Relaxed structures: KCuSe

In KCuSe, every K atom was replaced by Li, Na or Rb. Each began in the structure of KCuSe, and the atoms and the lattice relaxed within its symmetry.

KCuSe (P-6m2), relaxed in HSE06 (VASP):
{"group": "P-6m2", "cell": {"a": 4.188, "c": 4.881}, "sites": [["Cu", "1d", "1/3", "2/3", 0.5], ["K", "1a", 0, 0, 0], ["Se", "1f", "2/3", "1/3", 0.5]]}

KCuSe (P-6m2), relaxed in PBEsol (Quantum ESPRESSO):
{"group": "P-6m2", "cell": {"a": 4.106, "c": 4.816}, "sites": [["Cu", "1d", "1/3", "2/3", 0.5], ["K", "1a", 0, 0, 0], ["Se", "1f", "2/3", "1/3", 0.5]]}

KCuSe (P-6m2), relaxed in r2SCAN (VASP):
{"group": "P-6m2", "cell": {"a": 4.152, "c": 4.866}, "sites": [["Cu", "1d", "1/3", "2/3", 0.5], ["K", "1a", 0, 0, 0], ["Se", "1f", "2/3", "1/3", 0.5]]}

KCuSe (P-6m2), relaxed in vdW-DF (SIESTA):
{"group": "P-6m2", "cell": {"a": 4.349, "c": 4.905}, "sites": [["Cu", "1d", "1/3", "2/3", 0.5], ["K", "1a", 0, 0, 0], ["Se", "1f", "2/3", "1/3", 0.5]]}

LiCuSe (P-6m2), unstable to distortion according to a learned potential, relaxed in PBEsol (Quantum ESPRESSO):
{"group": "P-6m2", "cell": {"a": 3.992, "c": 3.796}, "sites": [["Cu", "1d", "1/3", "2/3", 0.5], ["Li", "1a", 0, 0, 0], ["Se", "1f", "2/3", "1/3", 0.5]]}

LiCuSe (P-6m2), unstable to distortion according to a learned potential, relaxed in r2SCAN (VASP):
{"group": "P-6m2", "cell": {"a": 4.018, "c": 3.848}, "sites": [["Cu", "1d", "1/3", "2/3", 0.5], ["Li", "1a", 0, 0, 0], ["Se", "1f", "2/3", "1/3", 0.5]]}

LiCuSe (P-6m2), unstable to distortion according to a learned potential, relaxed in vdW-DF (SIESTA):
{"group": "P-6m2", "cell": {"a": 4.186, "c": 3.927}, "sites": [["Cu", "1d", "1/3", "2/3", 0.5], ["Li", "1a", 0, 0, 0], ["Se", "1f", "2/3", "1/3", 0.5]]}

NaCuSe (P-6m2), relaxed in PBEsol (Quantum ESPRESSO):
{"group": "P-6m2", "cell": {"a": 4.052, "c": 4.244}, "sites": [["Cu", "1d", "1/3", "2/3", 0.5], ["Na", "1a", 0, 0, 0], ["Se", "1f", "2/3", "1/3", 0.5]]}

NaCuSe (P-6m2), relaxed in r2SCAN (VASP):
{"group": "P-6m2", "cell": {"a": 4.079, "c": 4.242}, "sites": [["Cu", "1d", "1/3", "2/3", 0.5], ["Na", "1a", 0, 0, 0], ["Se", "1f", "2/3", "1/3", 0.5]]}

NaCuSe (P-6m2), relaxed in vdW-DF (SIESTA):
{"group": "P-6m2", "cell": {"a": 4.258, "c": 4.29}, "sites": [["Cu", "1d", "1/3", "2/3", 0.5], ["Na", "1a", 0, 0, 0], ["Se", "1f", "2/3", "1/3", 0.5]]}

RbCuSe (P-6m2), relaxed in PBEsol (Quantum ESPRESSO):
{"group": "P-6m2", "cell": {"a": 4.134, "c": 5.115}, "sites": [["Cu", "1d", "1/3", "2/3", 0.5], ["Rb", "1a", 0, 0, 0], ["Se", "1f", "2/3", "1/3", 0.5]]}

RbCuSe (P-6m2), relaxed in r2SCAN (VASP):
{"group": "P-6m2", "cell": {"a": 4.182, "c": 5.178}, "sites": [["Cu", "1d", "1/3", "2/3", 0.5], ["Rb", "1a", 0, 0, 0], ["Se", "1f", "2/3", "1/3", 0.5]]}

RbCuSe (P-6m2), relaxed in vdW-DF (SIESTA):
{"group": "P-6m2", "cell": {"a": 4.39, "c": 5.211}, "sites": [["Cu", "1d", "1/3", "2/3", 0.5], ["Rb", "1a", 0, 0, 0], ["Se", "1f", "2/3", "1/3", 0.5]]}

RbCuSe (P-6m2), held on the lattice of KCuSe, relaxed in HSE06 (VASP):
{"group": "P-6m2", "cell": {"a": 4.188, "c": 4.881}, "sites": [["Cu", "1d", "1/3", "2/3", 0.5], ["Rb", "1a", 0, 0, 0], ["Se", "1f", "2/3", "1/3", 0.5]]}

RbCuSe (P-6m2), held on the lattice of KCuSe, relaxed in PBEsol (Quantum ESPRESSO):
{"group": "P-6m2", "cell": {"a": 4.106, "c": 4.815}, "sites": [["Cu", "1d", "1/3", "2/3", 0.5], ["Rb", "1a", 0, 0, 0], ["Se", "1f", "2/3", "1/3", 0.5]]}

RbCuSe (P-6m2), held on the lattice of KCuSe, relaxed in r2SCAN (VASP):
{"group": "P-6m2", "cell": {"a": 4.151, "c": 4.863}, "sites": [["Cu", "1d", "1/3", "2/3", 0.5], ["Rb", "1a", 0, 0, 0], ["Se", "1f", "2/3", "1/3", 0.5]]}

RbCuSe (P-6m2), held on the lattice of KCuSe, relaxed in vdW-DF (SIESTA):
{"group": "P-6m2", "cell": {"a": 4.349, "c": 4.904}, "sites": [["Cu", "1d", "1/3", "2/3", 0.5], ["Rb", "1a", 0, 0, 0], ["Se", "1f", "2/3", "1/3", 0.5]]}
